Relaxed structures: TaIrCo4

In TaIrCo4, every Ir atom was replaced by Ni or Rh. Each began in the structure of TaIrCo4, and the atoms and the lattice relaxed within its symmetry.

TaIrCo4 (F-43m), spin-polarized, relaxed in optB88-vdW (VASP):
{"group": "F-43m", "cell": {"a": 6.656}, "sites": [["Co", "16e", 0.1244, 0.1244, 0.3756], ["Ir", "4d", 0.25, 0.25, 0.75], ["Ta", "4a", 0, 0, 0]]}

TaIrCo4 (F-43m), spin-polarized, relaxed in mBEEF (VASP) (doubtful):
{"group": "F-43m", "cell": {"a": 6.603}, "sites": [["Co", "16e", 0.1255, 0.1255, 0.6255], ["Ir", "4c", 0.25, 0.25, 0.25], ["Ta", "4a", 0, 0, 0]]}

TaNiCo4 (F-43m), spin-polarized, relaxed in PBEsol (GPAW):
{"group": "F-43m", "cell": {"a": 6.512}, "sites": [["Co", "16e", 0.1242, 0.1242, 0.6242], ["Ni", "4c", 0.25, 0.25, 0.25], ["Ta", "4a", 0, 0, 0]]}

TaNiCo4 (F-43m), spin-polarized, relaxed in optB88-vdW (VASP):
{"group": "F-43m", "cell": {"a": 6.563}, "sites": [["Co", "16e", 0.1242, 0.1242, 0.6242], ["Ni", "4c", 0.25, 0.25, 0.25], ["Ta", "4a", 0, 0, 0]]}

TaNiCo4 (F-43m), spin-polarized, relaxed in mBEEF (VASP) (doubtful):
{"group": "F-43m", "cell": {"a": 6.546}, "sites": [["Co", "16e", 0.1262, 0.1262, 0.6262], ["Ni", "4c", 0.25, 0.25, 0.25], ["Ta", "4a", 0, 0, 0]]}

TaRhCo4 (F-43m), spin-polarized, relaxed in PBEsol (GPAW):
{"group": "F-43m", "cell": {"a": 6.603}, "sites": [["Co", "16e", 0.1244, 0.1244, 0.6244], ["Rh", "4c", 0.25, 0.25, 0.25], ["Ta", "4a", 0, 0, 0]]}

TaRhCo4 (F-43m), spin-polarized, relaxed in optB88-vdW (VASP):
{"group": "F-43m", "cell": {"a": 6.654}, "sites": [["Co", "16e", 0.1245, 0.1245, 0.3755], ["Rh", "4d", 0.25, 0.25, 0.75], ["Ta", "4a", 0, 0, 0]]}

TaRhCo4 (F-43m), spin-polarized, relaxed in mBEEF (VASP):
{"group": "F-43m", "cell": {"a": 6.613}, "sites": [["Co", "16e", 0.126, 0.126, 0.626], ["Rh", "4c", 0.25, 0.25, 0.25], ["Ta", "4a", 0, 0, 0]]}

TaNiCo4 (F-43m), held on the lattice of TaIrCo4, spin-polarized, relaxed in PBEsol (GPAW):
{"group": "F-43m", "cell": {"a": 6.598}, "sites": [["Co", "16e", 0.1242, 0.1242, 0.3758], ["Ni", "4d", 0.25, 0.25, 0.75], ["Ta", "4a", 0, 0, 0]]}

TaNiCo4 (F-43m), held on the lattice of TaIrCo4, spin-polarized, relaxed in optB88-vdW (VASP):
{"group": "F-43m", "cell": {"a": 6.656}, "sites": [["Co", "16e", 0.1243, 0.1243, 0.3757], ["Ni", "4d", 0.25, 0.25, 0.75], ["Ta", "4a", 0, 0, 0]]}

TaNiCo4 (F-43m), held on the lattice of TaIrCo4, spin-polarized, relaxed in r2SCAN (our DFT code) (doubtful):
{"group": "F-43m", "cell": {"a": 6.662}, "sites": [["Co", "16e", 0.1251, 0.1251, 0.3749], ["Ni", "4d", 0.25, 0.25, 0.75], ["Ta", "4a", 0, 0, 0]]}

TaNiCo4 (F-43m), held on the lattice of TaIrCo4, spin-polarized, relaxed in mBEEF (VASP) (doubtful):
{"group": "F-43m", "cell": {"a": 6.603}, "sites": [["Co", "16e", 0.1265, 0.1265, 0.3735], ["Ni", "4d", 0.25, 0.25, 0.75], ["Ta", "4a", 0, 0, 0]]}

TaNiCo4 (F-43m), held on the lattice of TaIrCo4, spin-polarized, relaxed in HSE06 (our DFT code) (doubtful):
{"group": "F-43m", "cell": {"a": 6.736}, "sites": [["Co", "16e", 0.1284, 0.1284, 0.6284], ["Ni", "4c", 0.25, 0.25, 0.25], ["Ta", "4a", 0, 0, 0]]}
